Relaxed structures: PbSi5C6

One point defect at a time was put into PbSi5C6: C vacancy (site 1 of 6); Si-on-C antisite (site 3 of 6); Si vacancy (site 3 of 5). The perfect cell has 24 atoms. Its lattice was held, and the atoms relaxed.

PbSi5C6 (Pm), relaxed in r2SCAN (VASP):
{"group": "Pm", "cell": {"a": 5.527, "b": 3.178, "c": 7.824, "beta": 90.01}, "sites": [["C", "1a", 0.3319, 0, 0.6313], ["C", "1a", 0.6723, 0, 0.3416], ["C", "1a", 0.9653, 0, 0.0089], ["C", "1b", 0.1629, 0.5, 0.3247], ["C", "1b", 0.538, 0.5, 0.0271], ["C", "1b", 0.8326, 0.5, 0.6703], ["Pb", "1a", 0.3327, 0, 0.9138], ["Si", "1a", 0.6705, 0, 0.5816], ["Si", "1a", 0.9936, 0, 0.2491], ["Si", "1b", 0.1614, 0.5, 0.5682], ["Si", "1b", 0.5072, 0.5, 0.2612], ["Si", "1b", 0.8315, 0.5, 0.9222]]}

PbSi5C6 (Pm), relaxed in PBEsol (GPAW):
{"group": "Pm", "cell": {"a": 5.526, "b": 3.182, "c": 7.827, "beta": 90.06}, "sites": [["C", "1a", 0.3318, 0, 0.6322], ["C", "1a", 0.6721, 0, 0.3415], ["C", "1a", 0.9663, 0, 0.0084], ["C", "1b", 0.1629, 0.5, 0.3247], ["C", "1b", 0.5369, 0.5, 0.0264], ["C", "1b", 0.8329, 0.5, 0.6703], ["Pb", "1a", 0.3329, 0, 0.9137], ["Si", "1a", 0.6708, 0, 0.582], ["Si", "1a", 0.9937, 0, 0.2491], ["Si", "1b", 0.161, 0.5, 0.5687], ["Si", "1b", 0.5067, 0.5, 0.2616], ["Si", "1b", 0.832, 0.5, 0.9212]]}

A neutral C vacancy (site 1 of 6) in PbSi5C6 (Pm), 24-atom cell, relaxed in r2SCAN (VASP):
23
Lattice="-6.3557 0 0 -3.1779 0.0039 5.5275 3.1779 7.8238 -0.0036" pbc="T T T"
C -3.178 0.072 0.084
C -1.564 5.189 0.931
C 1.564 5.189 0.931
Si -1.405 7.116 0.982
Si 1.405 7.116 0.982
C 0 2.648 1.796
C -3.178 2.659 1.762
Si -3.178 4.531 1.81
Si 0 4.551 1.866
C -4.698 0.18 2.544
C -1.658 0.18 2.544
Si -4.759 2.018 2.671
Si -1.597 2.018 2.671
Pb -3.178 7.126 3.583
C -3.178 4.931 3.674
C -6.356 5.023 3.716
Pb 0 7.363 4.208
C -7.923 2.566 4.565
C -4.788 2.566 4.565
Si -4.779 4.472 4.608
Si -1.577 4.472 4.608
Si -6.356 1.954 5.51
Si -3.178 2.102 5.492

A neutral C vacancy (site 1 of 6) in PbSi5C6 (Pm), 24-atom cell, relaxed in PBEsol (GPAW):
23
Lattice="-6.3632 0 0 -3.1816 0.0062 5.5259 3.1816 7.8269 -0.0004" pbc="T T T"
C -3.182 0.07 0.079
C -1.568 5.196 0.926
C 1.568 5.196 0.926
Si -1.425 7.125 0.971
Si 1.425 7.125 0.971
C 0 2.65 1.811
C -3.182 2.662 1.767
Si -3.182 4.54 1.806
Si 0 4.558 1.861
C -4.701 0.178 2.549
C -1.662 0.178 2.549
Si -4.761 2.024 2.682
Si -1.602 2.024 2.682
Pb -3.182 7.132 3.584
C -3.182 4.942 3.674
C -6.363 5.03 3.716
Pb 0 7.342 4.165
C -7.938 2.561 4.573
C -4.788 2.561 4.573
Si -4.779 4.476 4.614
Si -1.584 4.476 4.614
Si -6.363 1.956 5.513
Si -3.182 2.102 5.51

A neutral Si-on-C antisite (site 3 of 6) in PbSi5C6 (Pm), 24-atom cell, relaxed in r2SCAN (VASP):
24
Lattice="-6.3557 0 0 -3.1779 0.0039 5.5275 3.1779 7.8238 -0.0036" pbc="T T T"
Si -3.178 1.943 0.031
C -6.356 0.059 0.171
C -3.178 0.079 0.191
C -1.625 5.32 0.894
C 1.625 5.32 0.894
Si -1.599 7.244 0.922
Si 1.599 7.244 0.922
C -3.178 2.678 1.801
Si 0 2.689 1.824
Si -3.178 4.568 1.819
Si 0 4.811 1.782
C -4.72 0.158 2.582
C -1.636 0.158 2.582
Si -4.604 1.974 2.818
Si -1.751 1.974 2.818
C -6.356 4.907 3.707
C -3.178 4.947 3.688
Pb 0 7.055 3.729
Pb -3.178 7.165 3.686
C -7.953 2.532 4.626
C -4.758 2.532 4.626
Si -4.758 4.439 4.627
Si -1.598 4.439 4.627
Si -3.178 1.874 5.394

A neutral Si-on-C antisite (site 3 of 6) in PbSi5C6 (Pm), 24-atom cell, relaxed in PBEsol (GPAW):
24
Lattice="-6.3632 0 0 -3.1816 0.0062 5.5259 3.1816 7.8269 -0.0004" pbc="T T T"
Si -3.182 1.946 0.032
C -6.363 0.054 0.164
C -3.182 0.076 0.186
C -1.63 5.322 0.892
C 1.63 5.322 0.892
Si -1.601 7.243 0.922
Si 1.601 7.243 0.922
C -3.182 2.682 1.8
Si 0 2.692 1.826
Si -3.182 4.574 1.817
Si 0 4.824 1.778
C -4.726 0.154 2.589
C -1.638 0.154 2.589
Si -4.604 1.976 2.826
Si -1.759 1.976 2.826
C -6.363 4.908 3.706
C -3.182 4.957 3.69
Pb 0 7.052 3.729
Pb -3.182 7.167 3.688
C -7.959 2.538 4.63
C -4.767 2.538 4.63
Si -4.764 4.445 4.632
Si -1.599 4.445 4.632
Si -3.182 1.874 5.388

A neutral Si vacancy (site 3 of 5) in PbSi5C6 (Pm), 24-atom cell, relaxed in r2SCAN (VASP) (doubtful: the cell, or its vacuum, may be too small for this result):
23
Lattice="-6.3557 0 0 -3.1779 0.0039 5.5275 3.1779 7.8238 -0.0036" pbc="T T T"
C 0 0.268 0.133
C -3.178 0.008 0.225
Si -3.178 1.916 0.151
Si 0 2.103 0.155
C -4.052 5.432 0.537
C -2.304 5.432 0.537
Si -1.697 7.289 0.864
Si 1.697 7.289 0.864
C -3.178 2.626 1.931
Si -3.178 4.466 1.898
C -6.356 2.976 2.354
C -4.802 0.224 2.54
C -1.553 0.224 2.54
Si -4.751 2.036 2.886
Si -1.605 2.036 2.886
C -6.356 4.281 3.31
Pb 0 6.984 3.55
C -3.178 4.923 3.735
Pb -3.178 7.135 3.705
Si -4.87 4.4 4.526
Si -1.486 4.4 4.526
C -7.959 2.549 4.783
C -4.753 2.549 4.783

A neutral Si vacancy (site 3 of 5) in PbSi5C6 (Pm), 24-atom cell, relaxed in PBEsol (GPAW) (doubtful: the cell, or its vacuum, may be too small for this result):
23
Lattice="-6.3632 0 0 -3.1816 0.0062 5.5259 3.1816 7.8269 -0.0004" pbc="T T T"
C 0 0.279 0.14
C -3.182 0.001 0.221
Si -3.182 1.914 0.15
Si 0 2.122 0.189
C -4.029 5.442 0.518
C -2.335 5.442 0.518
Si -1.698 7.285 0.865
Si 1.698 7.285 0.865
C -3.182 2.619 1.934
Si -3.182 4.464 1.904
C -6.363 2.989 2.351
C -4.805 0.216 2.547
C -1.558 0.216 2.547
Si -4.753 2.035 2.893
Si -1.61 2.035 2.893
C -6.363 4.258 3.283
Pb 0 6.998 3.573
C -3.182 4.933 3.738
Pb -3.182 7.135 3.706
Si -4.883 4.411 4.514
Si -1.481 4.411 4.514
C -7.968 2.554 4.787
C -4.758 2.554 4.787
